Relaxed structures: TiSnSe4

One point defect at a time was put into TiSnSe4: Se vacancy (site 2 of 4); Sn vacancy; Se-on-Sn antisite. The perfect cell has 24 atoms. Its lattice was held, and the atoms relaxed.

TiSnSe4 (P3m1), relaxed in PBE+D3(BJ) (GPAW):
{"group": "P3m1", "cell": {"a": 3.672, "c": 12.03}, "sites": [["Se", "1a", 0, 0, 0.2501], ["Se", "1b", "1/3", "2/3", 0.7404], ["Se", "1c", "2/3", "1/3", 0.0139], ["Se", "1c", "2/3", "1/3", 0.4962], ["Sn", "1a", 0, 0, 0.8769], ["Ti", "1b", "1/3", "2/3", 0.3725]]}

A neutral Se vacancy (site 2 of 4) in TiSnSe4 (P3m1), 24-atom cell, relaxed in PBE+D3(BJ) (GPAW):
23
Lattice="0 -3.6716 -6.3594 0 -3.6716 6.3594 -12.0297 0 0" pbc="T T T"
Se -3.035 -3.709 -4.223
Sn -10.734 -3.551 -4.157
Se -0.148 -5.489 -3.175
Ti -4.52 -3.798 -2.052
Se -8.928 -3.701 -2.108
Sn -10.734 -1.852 -1.213
Se -3.024 -5.517 -1.059
Sn -10.54 -5.548 -1.042
Se -3.035 -1.873 -1.043
Se -6.01 -3.704 0.011
Se -0.148 -3.67 -0.025
Se -5.978 -0.029 0.012
Se -0.215 -0.034 0.015
Ti -4.529 -1.755 1.008
Se -8.865 -5.764 1.076
Ti -4.486 -5.506 1.133
Sn -10.093 -3.4 1.958
Se -3.026 -3.707 2.135
Se -0.096 -5.166 2.978
Se -5.993 -5.502 3.172
Se -6.01 -1.866 3.195
Ti -4.486 -3.738 4.194
Se -8.865 -3.818 4.446

A neutral Sn vacancy in TiSnSe4 (P3m1), 24-atom cell, relaxed in PBE+D3(BJ) (GPAW):
23
Lattice="0 -3.6716 -6.3594 0 -3.6716 6.3594 -12.0297 0 0" pbc="T T T"
Sn -10.68 -3.54 -4.323
Se -3.034 -3.756 -4.092
Se -6.001 -1.975 -3.043
Ti -4.547 -3.801 -1.991
Se -9.285 -2.621 -1.651
Sn -10.729 -5.813 -1.196
Se -2.987 -5.622 -0.903
Se -2.983 -1.985 -0.917
Se -11.458 -3.079 -0.784
Se -0.141 -0.288 -0.121
Se -5.996 -3.748 0.141
Se -5.992 -0.131 0.126
Se -8.917 -5.467 0.777
Ti -4.465 -1.992 1.096
Ti -4.51 -5.677 1.267
Sn -10.601 -3.585 1.782
Se -8.751 -1.658 1.952
Se -3.062 -3.792 2.259
Se -0.345 -5.304 2.586
Se -0.269 -1.811 3.038
Se -5.926 -1.97 3.358
Se -9.017 -3.903 3.979
Ti -4.456 -3.693 4.438

A neutral Se-on-Sn antisite in TiSnSe4 (P3m1), 24-atom cell, relaxed in PBE+D3(BJ) (GPAW):
{"group": "P3m1", "cell": {"a": 7.343, "c": 12.03}, "sites": [["Se", "1a", 0, 0, 0.2519], ["Se", "1a", 0, 0, 0.8761], ["Se", "1b", "1/3", "2/3", 0.7415], ["Se", "1c", "2/3", "1/3", 0.0132], ["Se", "1c", "2/3", "1/3", 0.4977], ["Se", "3d", 0.1635, 0.327, 0.013], ["Se", "3d", 0.1668, 0.3337, 0.4959], ["Se", "3d", 0.3282, 0.1641, 0.7406], ["Se", "3d", 0.5001, 0.0002, 0.2496], ["Sn", "3d", 0.5, 0.0001, 0.877], ["Ti", "1b", "1/3", "2/3", 0.3753], ["Ti", "3d", 0.3347, 0.1673, 0.372]]}
